Relaxed structures: PbWO4

In PbWO4, a fraction x of the Pb atoms was replaced by Ba. Every composition used one cell of 12 atoms with 2 of these sites, and the atoms and the lattice relaxed.

PbWO4 (I41/a), relaxed in rSCAN (VASP):
{"group": "I4_1/a", "origin": 2, "cell": {"a": 5.449, "c": 11.919}, "sites": [["O", "16f", 0.1447, 0.4831, 0.7082], ["Pb", "4a", 0, 0.25, 0.125], ["W", "4b", 0, 0.25, 0.625]]}

BaPbW2O8 (I-4), relaxed in PBEsol (VASP):
{"group": "I-4", "cell": {"a": 5.545, "c": 12.19}, "sites": [["Ba", "2b", 0, 0, 0.5], ["O", "8g", 0.1315, 0.234, 0.9172], ["O", "8g", 0.1458, 0.7279, 0.3312], ["Pb", "2d", 0, 0.5, 0.75], ["W", "2a", 0, 0, 0], ["W", "2c", 0, 0.5, 0.25]]}

BaPbW2O8 (I-4), relaxed in LDA (GPAW):
{"group": "I-4", "cell": {"a": 5.473, "c": 11.945}, "sites": [["Ba", "2b", 0, 0, 0.5], ["O", "8g", 0.1326, 0.2317, 0.9165], ["O", "8g", 0.1497, 0.7239, 0.3316], ["Pb", "2d", 0, 0.5, 0.75], ["W", "2a", 0, 0, 0], ["W", "2c", 0, 0.5, 0.25]]}

BaPbW2O8 (I-4), relaxed in rSCAN (VASP):
{"group": "I-4", "cell": {"a": 5.549, "c": 12.251}, "sites": [["Ba", "2b", 0, 0, 0.5], ["O", "8g", 0.1273, 0.2346, 0.9176], ["O", "8g", 0.1448, 0.7277, 0.3301], ["Pb", "2d", 0, 0.5, 0.75], ["W", "2a", 0, 0, 0], ["W", "2c", 0, 0.5, 0.25]]}

BaWO4 (I41/a), relaxed in rSCAN (VASP):
{"group": "I4_1/a", "origin": 2, "cell": {"a": 5.638, "c": 12.642}, "sites": [["Ba", "4a", 0, 0.25, 0.125], ["O", "16f", 0.1268, 0.4807, 0.7042], ["W", "4b", 0, 0.25, 0.625]]}
